Crystal record: Au2HgGeS2Se2 (C2)

This crystal was derived from Cu2HgGeS2Se2 (C2) by replacing Cu by Au.

Method
Structure relaxed by r2SCAN in our DFT code. Relaxed separately: the hybrid HSE06 (our DFT code) and PBEsol (our DFT code).

Computing times, on virtual CPUs of a shared AMD EPYC server
Method | k-points | One run
r2SCAN (our DFT code) | 5×5×5 | 2.3 min on 1 CPU
PBEsol (our DFT code) | 5×5×5 | 77 s on 1 CPU
r2SCAN+rVV10 (our DFT code) | 5×5×5 | 56 s on 1 CPU
TASK (VASP) | 5×5×5 | not given
r2SCAN0 (our DFT code) | 3×3×3 | 86 s on 2 CPUs
HSE06 (our DFT code) | 3×3×3 | 98 s on 1 CPU
One run is the wall time to compute the 8-atom cell from scratch, at fixed geometry with those k-points, plus any analysis of its bands, orbitals and charges, which differs between methods. Semilocal runs correct the energies, forces and stresses of r2SCAN0 (our DFT code) and HSE06 (our DFT code) for a coarse k-mesh, and a single run's time leaves them out.

An atom moved by 1.3 Å as the cell relaxed, so its bonds may not be those that it was built with. Spin-orbit coupling is left out of the properties listed below, though the crystal holds Hg. The formation energy's elemental references include the S8 molecule. The HSE06 k-mesh is coarse, which can put its gap about 0.1 eV off.

Structure
data_Au2HgGeS2Se2
_symmetry_space_group_name_H-M 'C2'
_symmetry_Int_Tables_number 5
_cell_length_a 12.33
_cell_length_b 6.004
_cell_length_c 6.526
_cell_angle_alpha 90
_cell_angle_beta 118.49
_cell_angle_gamma 90
loop_
_atom_site_label
_atom_site_fract_x
_atom_site_fract_y
_atom_site_fract_z
S1 0.0906 0.195 0.3356
Au1 0.2437 0.4481 0.5551
Ge1 0 0.9818 0.5
Se1 0.3606 0.2613 0.1806
Hg1 0 0.7407 0

Stability
At 0 K, r2SCAN finds no imaginary vibration at the zone centre.

Properties
Property | Method and value
Band gap (eV) | r2SCAN gives 1.72, HSE06 gives 2.69, PBEsol gives 1.02
Formation energy (eV/atom) | r2SCAN gives −0.198, HSE06 gives −0.213, PBEsol gives −0.127
Volume per atom (Å³) | r2SCAN gives 26.54, HSE06 gives 30.09, PBEsol gives 24.13
Bulk modulus (GPa) | PBEsol gives 18
Harmonic-mean electron mass (m_e) | r2SCAN gives 0.406, HSE06 gives 0.471, PBEsol gives 0.293

In r2SCAN the gap is indirect; the valence edge is mainly Au d, Se p and S p.